Relaxed structures: Nb2Mo2C3

In Nb2Mo2C3, one Nb atom in 8 was replaced by Sc, Ti or Hf. All runs used one cell of 28 atoms, in which the atoms and the lattice relaxed.

Nb2Mo2C3 (C2/m), relaxed in PBEsol:
{"group": "C2/m", "cell": {"a": 10.293, "b": 3.094, "c": 5.331, "beta": 102.7}, "sites": [["C", "2a", 0, 0, 0], ["C", "4i", 0.2499, 0.5, 0.2484], ["Mo", "4i", 0.1389, 0, 0.3593], ["Nb", "4i", 0.1231, 0.5, 0.8697]]}

Sc substituting for Nb in Nb2Mo2C3 (C2/m), 1 in 8, relaxed in r2SCAN:
28
Lattice="1.2759 3.1197 -5.2266 1.2759 -3.1197 -5.2266 -10.4283 0 0.016" pbc="T T T"
Sc -4.064 0 -9.636
C -0.347 0 -9.199
Mo -6.911 0 -8.544
Mo 0.282 0 -7.114
Mo -4.997 -1.584 -7.041
Mo -4.997 1.584 -7.041
C -1.014 -1.568 -6.557
C -1.014 1.568 -6.557
C -6.254 0 -6.472
Nb -2.492 0 -5.956
Nb -7.704 -1.571 -5.865
Nb -7.704 1.571 -5.865
C -3.921 -1.54 -5.235
C 1.266 0 -5.242
C -3.921 1.54 -5.235
Nb -0.163 -1.558 -4.567
Nb -0.163 1.558 -4.567
Nb -5.401 0 -4.486
C -1.601 0 -3.974
C -6.873 -1.541 -3.883
C -6.873 1.541 -3.883
Mo -2.874 -1.544 -3.409
Mo -2.874 1.544 -3.409
Mo -8.202 0 -3.311
Mo -0.983 0 -1.885
C -7.543 0 -1.243
Nb -3.776 0 -0.733
C -10.426 0 0.014

Sc substituting for Nb in Nb2Mo2C3 (C2/m), 1 in 8, relaxed in HSE06:
28
Lattice="1.2838 3.0963 -5.1978 1.2838 -3.0963 -5.1978 -10.3872 0 0.0418" pbc="T T T"
Sc -4.02 0 -9.556
C -0.313 0 -9.15
Mo -6.858 0 -8.478
Mo 0.29 0 -7.071
Mo -4.978 -1.572 -6.974
Mo -4.978 1.572 -6.974
C -0.999 -1.557 -6.521
C -0.999 1.557 -6.521
C -6.224 0 -6.411
Nb -2.466 0 -5.916
Nb -7.658 -1.559 -5.805
Nb -7.658 1.559 -5.805
C -3.893 -1.527 -5.195
C 1.273 0 -5.214
C -3.893 1.527 -5.195
Nb -0.152 -1.546 -4.546
Nb -0.152 1.546 -4.546
Nb -5.375 0 -4.437
C -1.573 0 -3.95
C -6.831 -1.53 -3.837
C -6.831 1.53 -3.837
Mo -2.837 -1.532 -3.393
Mo -2.837 1.532 -3.393
Mo -8.154 0 -3.272
Mo -0.981 0 -1.867
C -7.519 0 -1.209
Nb -3.757 0 -0.727
C -10.384 0 0.041

Ti substituting for Nb in Nb2Mo2C3 (C2/m), 1 in 8, relaxed in r2SCAN:
28
Lattice="1.2045 3.1061 -5.2129 1.2045 -3.1061 -5.2129 -10.3155 0 -0.0997" pbc="T T T"
Ti -4.184 0 -9.853
C -0.489 0 -9.146
Mo -6.903 0 -8.643
Mo -4.928 -1.559 -7.163
Mo -4.928 1.559 -7.163
Mo 0.206 0 -7.091
C -6.214 0 -6.594
C -1.074 -1.552 -6.518
C -1.074 1.552 -6.518
Nb -7.671 -1.559 -5.986
Nb -7.671 1.559 -5.986
Nb -2.539 0 -5.926
C -3.973 -1.571 -5.252
C -9.107 0 -5.31
C -3.973 1.571 -5.252
Nb -5.384 0 -4.597
Nb -0.225 -1.553 -4.531
Nb -0.225 1.553 -4.531
C -6.808 -1.577 -4.012
C -6.808 1.577 -4.012
C -1.693 0 -3.936
Mo -2.983 -1.551 -3.371
Mo -8.105 0 -3.427
Mo -2.983 1.551 -3.371
Mo -1.002 0 -1.882
C -7.411 0 -1.363
Nb -3.747 0 -0.709
C 0.001 0 0

Ti substituting for Nb in Nb2Mo2C3 (C2/m), 1 in 8, relaxed in PBEsol:
28
Lattice="1.1817 3.0852 -5.1767 1.1817 -3.0852 -5.1767 -10.2331 0 -0.1252" pbc="T T T"
Ti -4.179 0 -9.799
C -0.515 0 -9.086
Mo -6.886 0 -8.597
Mo -4.893 -1.548 -7.135
Mo 0.204 0 -7.055
Mo -4.893 1.548 -7.135
C -6.174 0 -6.57
C -1.074 -1.542 -6.486
C -1.074 1.542 -6.486
Nb -7.623 -1.548 -5.964
Nb -7.623 1.548 -5.964
Nb -2.531 0 -5.892
C -9.047 0 -5.299
C -3.956 -1.561 -5.229
C -3.956 1.561 -5.229
Nb -5.355 0 -4.584
Nb -0.238 -1.542 -4.508
Nb -0.238 1.542 -4.508
C -6.771 -1.566 -3.998
C -6.771 1.566 -3.998
C -1.696 0 -3.911
Mo -2.982 -1.542 -3.35
Mo -8.064 0 -3.418
Mo -2.982 1.542 -3.35
Mo -0.981 0 -1.881
C -7.349 0 -1.376
Nb -3.714 0 -0.713
C -10.232 0 -0.125

Ti substituting for Nb in Nb2Mo2C3 (C2/m), 1 in 8, relaxed in HSE06:
28
Lattice="1.2202 3.0853 -5.189 1.2202 -3.0853 -5.189 -10.2729 0 -0.0584" pbc="T T T"
Ti -4.125 0 -9.789
C -0.44 0 -9.086
Mo -6.813 0 -8.584
Mo -4.893 -1.548 -7.102
Mo -4.893 1.548 -7.102
Mo 0.203 0 -7.038
C -1.061 -1.542 -6.469
C -6.173 0 -6.541
C -1.061 1.542 -6.469
Nb -7.617 -1.548 -5.93
Nb -2.507 0 -5.872
Nb -7.617 1.548 -5.93
C -3.936 -1.56 -5.208
C -9.049 0 -5.243
C -3.936 1.56 -5.208
Nb -5.344 0 -4.558
Nb -0.206 -1.542 -4.501
Nb -0.206 1.542 -4.501
C -6.747 -1.569 -3.974
C -6.747 1.569 -3.974
C -1.658 0 -3.899
Mo -8.025 0 -3.392
Mo -2.943 -1.541 -3.343
Mo -2.943 1.541 -3.343
Mo -1.022 0 -1.852
C -7.384 0 -1.33
Nb -3.73 0 -0.683
C 0.001 0 -0.001

Hf substituting for Nb in Nb2Mo2C3 (C2/m), 1 in 8, relaxed in r2SCAN:
28
Lattice="1.2884 3.1228 -5.2328 1.2884 -3.1228 -5.2328 -10.4512 0 0.0362" pbc="T T T"
Hf -4.058 0 -9.646
C -0.317 0 -9.201
Mo -6.9 0 -8.542
Mo 0.282 0 -7.118
Mo -5.005 -1.569 -7.039
Mo -5.005 1.569 -7.039
C -1.012 -1.567 -6.555
C -1.012 1.567 -6.555
C -6.269 0 -6.464
Nb -2.493 0 -5.954
Nb -7.724 -1.564 -5.863
Nb -7.724 1.564 -5.863
C -3.921 -1.543 -5.233
C 1.281 0 -5.238
C -3.921 1.543 -5.233
Nb -0.152 -1.557 -4.569
Nb -0.152 1.557 -4.569
Nb -5.395 0 -4.482
C -1.592 0 -3.974
C -6.877 -1.547 -3.881
C -6.877 1.547 -3.881
Mo -2.862 -1.552 -3.399
Mo -2.862 1.552 -3.399
Mo -8.176 0 -3.297
Mo -1 0 -1.878
C -7.561 0 -1.223
Nb -3.775 0 -0.72
C -0.001 0 -0.003

Hf substituting for Nb in Nb2Mo2C3 (C2/m), 1 in 8, relaxed in PBEsol:
28
Lattice="1.2459 3.1014 -5.1961 1.2459 -3.1014 -5.1961 -10.3477 0 -0.0235" pbc="T T T"
Hf -4.085 0 -9.635
C -0.384 0 -9.136
Mo -6.898 0 -8.528
Mo 0.26 0 -7.081
Mo -4.962 -1.559 -7.047
Mo -4.962 1.559 -7.047
C -1.027 -1.555 -6.519
C -6.227 0 -6.48
C -1.027 1.555 -6.519
Nb -7.676 -1.553 -5.877
Nb -2.49 0 -5.916
Nb -7.676 1.553 -5.877
C -3.911 -1.532 -5.225
C 1.239 0 -5.2
C -3.911 1.532 -5.225
Nb -0.182 -1.548 -4.542
Nb -5.373 0 -4.508
Nb -0.182 1.548 -4.542
C -6.845 -1.535 -3.901
C -1.615 0 -3.946
C -6.845 1.535 -3.901
Mo -2.887 -1.541 -3.377
Mo -2.887 1.541 -3.377
Mo -8.135 0 -3.321
Mo -0.982 0 -1.88
C -7.477 0 -1.274
Nb -3.734 0 -0.72
C -0.001 0 -0.003

Hf substituting for Nb in Nb2Mo2C3 (C2/m), 1 in 8, relaxed in HSE06:
28
Lattice="1.294 3.1 -5.2048 1.294 -3.1 -5.2048 -10.4064 0 0.0582" pbc="T T T"
Hf -4.016 0 -9.566
C -0.287 0 -9.154
Mo -6.848 0 -8.481
Mo 0.289 0 -7.076
Mo -4.984 -1.56 -6.976
Mo -4.984 1.56 -6.976
C -0.999 -1.556 -6.52
C -0.999 1.556 -6.52
C -6.238 0 -6.41
Nb -2.467 0 -5.916
Nb -7.677 -1.553 -5.806
Nb -7.677 1.553 -5.806
C -3.89 -1.528 -5.195
C 1.285 0 -5.212
C -3.89 1.528 -5.195
Nb -0.142 -1.545 -4.548
Nb -0.142 1.545 -4.548
Nb -5.366 0 -4.44
C -1.564 0 -3.951
C -6.838 -1.532 -3.837
C -6.838 1.532 -3.837
Mo -2.827 -1.54 -3.385
Mo -2.827 1.54 -3.385
Mo -8.131 0 -3.26
Mo -0.997 0 -1.861
C -7.538 0 -1.195
Nb -3.755 0 -0.714
C 0 0 -0.003
